Orthorhombic ZrMnAl from first principles

The starting structure is Materials Project mp-1215277.

VASP relaxed the atoms and the lattice in PBE, with PBE PAW potentials (Al, Mn_pv, Zr_sv), a 520 eV cutoff, Gaussian smearing of 0.1 eV and 3×6×6 k-points along the computed cell's own vectors. The spins are collinear and spin–orbit coupling is left out, so no moment has an orbital part. An atom's moment is the part within a sphere round it, so the atoms' moments needn't add up to the cell's. In a test, such moments on V to Ni lay typically 0.2 to 0.4 μB from measured ordered moments. In a test, a search of spin orders like the one below ended with antiparallel spins for three in four known antiferromagnets, and with parallel ones for seven in eight ferromagnets.

Computing times, on virtual CPUs of a shared Intel Xeon server
Method | k-points | Work | Runs | Total CPU time
PBE (VASP) | 3×6×6 | 1 cell of 12 atoms, relaxed | 9 | 19 h
A total includes any relaxation, mostly from another method's geometry, and further runs for band edges, spin states, other properties or references, whose cells and meshes can differ.

The PBE formation energy is against the pure elements, each relaxed by the same method, and has no fitted corrections. In a test on known compounds, such values lay typically 0.05 eV per atom from measured enthalpies, and over 0.18 in one case of ten. It doesn't show whether the crystal is stable against other compounds.

The crystal is orthorhombic, Amm2 (No. 38), with a = 8.438 Å, b = 5.242 Å, c = 8.861 Å. These and the sites are of the conventional cell, and the computed one has 12 atoms.

Element | Site | Position | Spin moment in PBE (μB)
Al | 4c | 0.2622, 0, 0.0040 | −0.01
Al | 4d | 0, 0.2448, 0.4107 | −0.02
Mn | 2a | 0, 0, 0.1654 | 2.50
Mn | 4e | 1/2, 0.2620, 0.0939 | 1.81
Mn | 2b | 1/2, 0, 0.8224 | −1.60
Zr | 4c | 0.1938, 0, 0.6651 | −0.18
Zr | 4c | 0.3224, 0, 0.3325 | −0.18

Net spin moment of the 12-atom cell: PBE gives 3.47 μB
Formation energy: PBE gives −0.352 eV/atom
Volume: PBE gives 16.33 Å³ per atom

In PBE the state given has antiparallel spins that don't cancel, and no gap or one of under 0.1 eV. Its spins started with sizes of 4 μB on Mn. The crystal was first relaxed from a start with parallel spins, and two other patterns of signs were then tried at that geometry. The first state is the one given. The nearest other had antiparallel spins that cancel, and lay within 1 meV per atom of Mn of it, above or below. So small a difference leaves the true order open. The relaxation kept the symmetry of the atoms and their starting spins. Any distortions of under 0.02 Å were then averaged out.